Relaxed structures: BaPt4Pd8

One point defect at a time was put into BaPt4Pd8: Pt-on-Pd antisite (14-fold site); Pd vacancy (10-fold site); Ar interstitial. The perfect cell has 26 atoms. Its lattice was held, and the atoms relaxed.

BaPt4Pd8 (C2/m), relaxed in r2SCAN:
{"group": "C2/m", "cell": {"a": 10.597, "b": 9.186, "c": 5.283, "beta": 119.91}, "sites": [["Ba", "2a", 0, 0, 0], ["Pd", "4g", 0, 0.3518, 0], ["Pd", "4h", 0, 0.2305, 0.5], ["Pd", "4i", 0.1481, 0.5, 0.6484], ["Pd", "4i", 0.2308, 0, 0.7307], ["Pt", "4e", 0.25, 0.25, 0], ["Pt", "4f", 0.25, 0.25, 0.5]]}

BaPt4Pd8 (C2/m), relaxed in PBEsol:
{"group": "C2/m", "cell": {"a": 10.5, "b": 9.096, "c": 5.247, "beta": 119.98}, "sites": [["Ba", "2a", 0, 0, 0], ["Pd", "4g", 0, 0.3519, 0], ["Pd", "4h", 0, 0.2286, 0.5], ["Pd", "4i", 0.1481, 0.5, 0.6483], ["Pd", "4i", 0.2288, 0, 0.7287], ["Pt", "4e", 0.25, 0.25, 0], ["Pt", "4f", 0.25, 0.25, 0.5]]}

A neutral Pt-on-Pd antisite (14-fold site) in BaPt4Pd8 (C2/m), 26-atom cell, relaxed in r2SCAN:
26
Lattice="4.5929 -4.5929 2.6416 4.5929 4.5929 -2.6416 4.5929 4.5929 7.9249" pbc="T T T"
Pt 3.209 0 0
Pd 5.951 0 0
Ba 9.163 0 0
Pd 4.596 2.443 0.001
Pd 6.708 4.59 0.015
Pt 2.299 -2.28 1.32
Pt 2.297 2.279 1.323
Pt 6.893 2.29 1.325
Pd 7.068 -0.009 2.644
Pd 4.596 1.359 2.648
Pd 9.188 2.12 2.644
Pd 7.827 4.593 2.642
Pd 4.598 -1.359 2.651
Pt 6.891 2.291 3.96
Pd 5.959 0 5.283
Ba 9.184 0 5.283
Pd 4.595 2.473 5.281
Pd 9.189 3.234 5.277
Pd 6.708 4.596 5.269
Pd 9.191 5.952 5.274
Pt 6.891 -2.291 6.606
Pt 6.89 2.313 6.602
Pt 11.486 2.303 6.6
Pt 6.892 6.873 6.605
Pd 7.068 0.009 7.923
Pd 9.189 2.15 7.923

A neutral Pt-on-Pd antisite (14-fold site) in BaPt4Pd8 (C2/m), 26-atom cell, relaxed in PBEsol:
26
Lattice="4.5478 -4.5478 2.6233 4.5478 4.5478 -2.6233 4.5478 4.5478 7.87" pbc="T T T"
Pt 3.188 0 0
Pd 5.895 0 0
Ba 9.077 0 0
Pd 4.551 2.443 0.002
Pd 6.624 4.546 0.011
Pt 2.276 -2.261 1.311
Pt 2.274 2.261 1.313
Pt 6.826 2.27 1.315
Pd 4.552 -1.345 2.629
Pd 7.016 -0.007 2.625
Pd 4.55 1.346 2.627
Pd 9.097 2.081 2.626
Pd 7.749 4.548 2.623
Pt 6.823 2.27 3.933
Pt 6.826 6.826 3.931
Pd 5.899 0 5.247
Ba 9.093 0 5.247
Pd 4.549 2.467 5.244
Pd 9.098 3.202 5.243
Pd 6.624 4.55 5.236
Pd 9.1 5.893 5.241
Pt 6.823 -2.27 6.56
Pt 6.821 2.287 6.557
Pt 6.824 6.809 6.559
Pd 7.016 0.007 7.868
Pd 9.099 2.105 7.868

A neutral Pd vacancy (10-fold site) in BaPt4Pd8 (C2/m), 26-atom cell, relaxed in r2SCAN:
25
Lattice="4.5929 -4.5929 2.6416 4.5929 4.5929 -2.6416 4.5929 4.5929 7.9249" pbc="T T T"
Pt 2.289 2.283 -1.279
Pt 6.89 2.27 -1.3
Pd 4.6 2.29 -0.001
Pd 6.823 4.593 0
Ba 9.142 -0.005 0.139
Pd 5.96 -0.068 0.17
Pt 6.89 2.274 1.341
Pd 4.652 -1.355 2.621
Pd 9.192 2.303 2.643
Pd 4.652 1.355 2.662
Pd 7.803 4.65 2.672
Pt 6.89 -2.274 3.942
Pt 6.881 2.31 3.921
Ba 9.142 0.005 5.144
Pd 5.96 0.068 5.113
Pd 9.171 5.964 5.242
Pd 4.585 2.554 5.275
Pd 9.171 3.222 5.325
Pd 6.685 4.593 5.283
Pt 6.89 -2.27 6.583
Pt 6.876 2.274 6.591
Pt 11.469 2.319 6.617
Pd 7.042 0 7.925
Pd 9.178 2.039 7.933
Pd 7.803 4.536 7.895

A neutral Pd vacancy (10-fold site) in BaPt4Pd8 (C2/m), 26-atom cell, relaxed in PBEsol:
25
Lattice="4.5478 -4.5478 2.6233 4.5478 4.5478 -2.6233 4.5478 4.5478 7.87" pbc="T T T"
Pt 6.825 2.251 -1.293
Pd 4.556 2.291 0
Pd 6.716 4.548 0
Pd 5.898 -0.06 0.135
Ba 9.056 -0.003 0.125
Pt 6.816 -2.273 1.35
Pt 6.822 2.242 1.335
Pd 4.592 -1.341 2.605
Pd 4.592 1.341 2.642
Pd 9.104 2.256 2.623
Pd 7.728 4.595 2.645
Pt 6.822 -2.242 3.912
Pt 6.816 2.273 3.897
Ba 9.056 0.003 5.121
Pd 5.898 0.06 5.112
Pd 4.543 2.538 5.241
Pd 6.62 4.548 5.247
Pd 9.086 5.905 5.213
Pd 9.086 3.191 5.28
Pt 6.825 -2.251 6.54
Pt 6.814 2.256 6.546
Pt 11.362 2.292 6.571
Pd 7.728 4.501 7.849
Pd 6.995 0 7.87
Pd 9.091 2.01 7.876

A neutral Ar interstitial in BaPt4Pd8 (C2/m), 26-atom cell, relaxed in r2SCAN:
{"group": "C2/m", "cell": {"a": 10.597, "b": 9.186, "c": 10.567, "beta": 119.91}, "sites": [["Ar", "2a", 0, 0, 0], ["Ba", "4i", 0.0058, 0, 0.2754], ["Pd", "4g", 0, 0.2791, 0], ["Pd", "4h", 0, 0.2356, 0.5], ["Pd", "4i", 0.1483, 0.5, 0.5683], ["Pd", "4i", 0.1717, 0.5, 0.0926], ["Pd", "4i", 0.2182, 0.5, 0.861], ["Pd", "4i", 0.2239, 0, 0.6119], ["Pd", "8j", 0.0166, 0.3467, 0.2619], ["Pt", "4e", 0.25, 0.25, 0], ["Pt", "4f", 0.25, 0.25, 0.5], ["Pt", "8j", 0.2455, 0.2534, 0.7496]]}

A neutral Ar interstitial in BaPt4Pd8 (C2/m), 26-atom cell, relaxed in PBEsol:
{"group": "C2/m", "cell": {"a": 10.5, "b": 9.096, "c": 10.493, "beta": 119.98}, "sites": [["Ar", "2a", 0, 0, 0], ["Ba", "4i", 0.0043, 0, 0.2731], ["Pd", "4g", 0, 0.273, 0], ["Pd", "4h", 0, 0.2335, 0.5], ["Pd", "4i", 0.1481, 0.5, 0.568], ["Pd", "4i", 0.1665, 0.5, 0.0907], ["Pd", "4i", 0.221, 0.5, 0.8626], ["Pd", "4i", 0.2215, 0, 0.6107], ["Pd", "8j", 0.0157, 0.3474, 0.261], ["Pt", "4e", 0.25, 0.25, 0], ["Pt", "4f", 0.25, 0.25, 0.5], ["Pt", "8j", 0.2458, 0.2534, 0.7495]]}
